Relaxed structures: Sn3Ge5Se3Te5

One point defect at a time was put into Sn3Ge5Se3Te5: Se-on-Sn antisite (site 2 of 3); Te vacancy (site 5 of 5); Sn interstitial. The perfect cell has 32 atoms. Its lattice was held, and the atoms relaxed.

Sn3Ge5Se3Te5 (Pm), relaxed in PBEsol:
{"group": "Pm", "cell": {"a": 8.604, "b": 4.17, "c": 12.034, "beta": 91.79}, "sites": [["Ge", "1a", 0.5008, 0, 0.5019], ["Ge", "1a", 0.9837, 0, 0.5067], ["Ge", "1b", 0.2197, 0.5, 0.7366], ["Ge", "1b", 0.7437, 0.5, 0.7449], ["Ge", "1b", 0.7671, 0.5, 0.2713], ["Se", "1a", 0.02, 0, 0.2439], ["Se", "1a", 0.0213, 0, 0.7243], ["Se", "1b", 0.7842, 0.5, 0.4916], ["Sn", "1a", 0.0079, 0, 0.009], ["Sn", "1a", 0.5094, 0, 0.001], ["Sn", "1b", 0.2433, 0.5, 0.2453], ["Te", "1a", 0.5195, 0, 0.7368], ["Te", "1a", 0.5427, 0, 0.2525], ["Te", "1b", 0.2628, 0.5, 0.9744], ["Te", "1b", 0.2781, 0.5, 0.4936], ["Te", "1b", 0.7638, 0.5, 0.9822]]}

A neutral Se-on-Sn antisite (site 2 of 3) in Sn3Ge5Se3Te5 (Pm), 32-atom cell, relaxed in PBEsol:
32
Lattice="0 -8.3391 0 8.6022 0 0.1589 -0.5985 4.1695 12.0193" pbc="T T T"
Sn 0.014 0 0.14
Sn 8.542 -4.17 0.251
Se 0.074 -4.17 2.887
Se 0.059 0 2.915
Sn 1.986 -6.243 2.971
Sn 1.986 -2.096 2.971
Te 4.545 -4.17 3.099
Te 4.521 0 3.305
Ge 6.425 -6.282 3.418
Ge 6.425 -2.057 3.418
Te 2.149 -6.257 5.959
Te 2.149 -2.082 5.959
Se 6.486 -6.242 6.073
Ge 4.089 -4.17 6.1
Se 6.486 -2.098 6.073
Ge 4.081 0 6.057
Ge 8.198 -4.17 6.229
Ge 8.199 0 6.243
Se -0.204 -4.17 8.683
Se -0.192 0 8.678
Ge 1.478 -2.085 8.825
Ge 1.478 2.085 8.825
Te 4.056 -4.17 8.855
Te 4.067 0 9.017
Ge 5.939 -2.102 9.076
Ge 5.939 2.102 9.076
Te 1.631 -2.096 11.768
Te 1.631 2.096 11.768
Se 3.591 -4.17 12.044
Te 5.834 -2.183 11.998
Te 5.834 2.183 11.998
Sn 3.753 0 12.087

A neutral Te vacancy (site 5 of 5) in Sn3Ge5Se3Te5 (Pm), 32-atom cell, relaxed in PBEsol:
31
Lattice="0 -8.3391 0 8.6022 0 0.1589 -0.5985 4.1695 12.0193" pbc="T T T"
Sn 0.112 -0.197 0.057
Sn 4.305 -0.055 0.119
Sn 0.039 -4.181 0.205
Sn 1.993 -2.141 2.906
Se 0.088 -0.073 2.882
Sn 1.994 -6.329 2.967
Se 0.053 -4.24 2.981
Te 4.554 -4.231 3.087
Te 4.541 -0.054 3.127
Ge 6.441 -6.276 3.4
Ge 6.428 -2.17 3.389
Ge 4.112 -4.212 5.993
Te 2.167 -2.129 5.955
Te 2.162 2.04 6.029
Se 6.503 -2.142 6.071
Se 6.516 2.044 6.072
Ge 8.215 -0.06 6.212
Ge 4.085 -0.049 6.193
Ge 8.208 -4.214 6.289
Se -0.173 -0.044 8.68
Se -0.166 -4.212 8.771
Ge 1.538 -2.123 8.949
Ge 1.448 1.984 8.901
Te 4.099 -4.176 8.973
Te 4.114 -0.038 9.009
Ge 5.994 -2.148 9.139
Ge 5.981 2.067 9.157
Sn 1.969 1.597 11.747
Te 1.913 -1.789 11.842
Te 5.893 1.991 12.022
Te 6.041 -2.222 12.055

A neutral Sn interstitial in Sn3Ge5Se3Te5 (Pm), 32-atom cell, relaxed in PBEsol:
33
Lattice="0 -8.3391 0 8.6022 0 0.1589 -0.5985 4.1695 12.0193" pbc="T T T"
Te 6.466 -2.085 0.119
Se 0.012 -4.131 2.602
Se 0.012 -0.039 2.602
Sn 1.905 -6.254 2.799
Sn 6.536 -6.254 2.842
Sn 1.967 -2.085 2.767
Te 4.385 -4.143 3.092
Ge 6.37 -2.085 3.097
Te 4.385 -0.027 3.092
Ge 7.68 -6.254 5.338
Te 2.044 -6.254 5.895
Te 1.837 -2.085 5.889
Ge 3.933 -4.157 6.03
Se 6.241 -2.085 6.001
Ge 3.933 -0.013 6.03
Ge 8.167 -3.852 6.207
Ge 8.167 -0.318 6.207
Se 5.521 2.085 6.447
Se -0.363 -4.182 8.601
Se -0.363 0.012 8.601
Ge 1.375 2.085 8.703
Ge 1.392 -2.085 8.783
Ge 5.804 -2.085 8.84
Te 3.845 -4.138 8.92
Te 3.845 -0.032 8.92
Ge 5.776 2.085 9.017
Te 1.599 -2.085 11.708
Te 5.953 -2.085 11.718
Te 1.665 2.085 11.677
Sn -0.574 -4.215 11.809
Sn -0.574 0.046 11.809
Sn 3.732 -4.141 12.038
Sn 3.732 -0.028 12.038
